Relaxed structures: MgZn2WO6

One point defect at a time was put into MgZn2WO6: Mg vacancy; Zn vacancy (3-fold site); Zn vacancy (6-fold site). The perfect cell has 40 atoms. Its lattice was held, and the atoms relaxed.

A neutral Mg vacancy in MgZn2WO6 (R3), 40-atom cell, spin-polarized, relaxed in PBEsol:
{"group": "R3", "cell": {"a": 10.332, "c": 13.81}, "sites": [["Mg", "9b", 0.0082, 0.5062, 0.9971], ["O", "9b", 0.0054, 0.3225, 0.7537], ["O", "9b", 0.0077, 0.8209, 0.7587], ["O", "9b", 0.0083, 0.8483, 0.4279], ["O", "9b", 0.0227, 0.1969, 0.9246], ["O", "9b", 0.0259, 0.6908, 0.9319], ["O", "9b", 0.1528, 0.0141, 0.5915], ["O", "9b", 0.1649, 0.4836, 0.9198], ["O", "9b", 0.1718, 0.1581, 0.1084], ["W", "3a", 0, 0, 0.4908], ["W", "9b", 0.0088, 0.4958, 0.4964], ["Zn", "3a", 0, 0, 0.1898], ["Zn", "3a", 0, 0, 0.7022], ["Zn", "9b", 0.0075, 0.5063, 0.2592], ["Zn", "9b", 0.0124, 0.5109, 0.7079]]}

A neutral Zn vacancy (3-fold site) in MgZn2WO6 (R3), 40-atom cell, spin-polarized, relaxed in PBEsol:
39
Lattice="5.1658 2.9825 -4.6033 5.1658 -2.9825 4.6033 0 -5.965 -4.6033" pbc="T T T"
O 4.179 -4.585 -5.953
O 7.038 -3.027 -5.952
O 4.261 -1.331 -5.95
Zn 5.159 -2.982 -5.24
Mg 5.158 -5.944 -4.592
Mg 2.592 -1.5 -4.592
Mg 7.724 -1.498 -4.592
O 3.414 -6.171 -3.557
O 8.623 -6.163 -3.559
O 0.67 -4.389 -3.558
O 5.874 -4.303 -3.56
O 3.654 -2.939 -3.559
O 8.794 -2.896 -3.556
O 5.947 -1.697 -3.558
O 3.267 0.126 -3.558
O 6.182 1.613 -3.559
Zn 2.552 -4.484 -3.296
Zn 7.763 -4.487 -3.307
Zn 5.159 0.031 -3.3
W 2.668 -7.488 -2.225
W 5.158 -2.979 -2.225
W 10.306 -2.886 -2.223
W 2.5 1.431 -2.224
O 4.222 -7.522 -1.268
O 7.052 -6.044 -1.272
O 4.251 -4.312 -1.302
O 1.559 -3.088 -1.272
O 6.765 -3.101 -1.301
O 4.458 -1.529 -1.301
O 9.559 -1.52 -1.269
O 1.692 0.101 -1.269
O 6.864 0.192 -1.271
Zn 5.161 -5.924 -0.527
Zn 2.606 -1.51 -0.527
Zn 7.707 -1.506 -0.526
O 6.016 -4.883 1.024
O 3.083 -2.773 1.025
O 6.376 -1.287 1.025
Mg 5.158 -2.98 4.532

A neutral Zn vacancy (6-fold site) in MgZn2WO6 (R3), 40-atom cell, spin-polarized, relaxed in PBEsol:
{"group": "R3", "cell": {"a": 10.332, "c": 13.81}, "sites": [["Mg", "3a", 0, 0, 0.0003], ["Mg", "9b", 0.1669, 0.3395, 0.3336], ["O", "9b", 0.0105, 0.8578, 0.4208], ["O", "9b", 0.011, 0.3207, 0.7599], ["O", "9b", 0.0237, 0.6774, 0.9275], ["O", "9b", 0.0308, 0.1868, 0.9265], ["O", "9b", 0.1361, 0.6719, 0.4365], ["O", "9b", 0.1553, 0.0013, 0.5832], ["O", "9b", 0.1613, 0.4757, 0.926], ["O", "9b", 0.1667, 0.1554, 0.0923], ["W", "3a", 0, 0, 0.515], ["W", "9b", 0.1647, 0.8233, 0.8259], ["Zn", "3a", 0, 0, 0.3002], ["Zn", "9b", 0.1681, 0.8313, 0.0381], ["Zn", "9b", 0.1705, 0.8223, 0.5597]]}
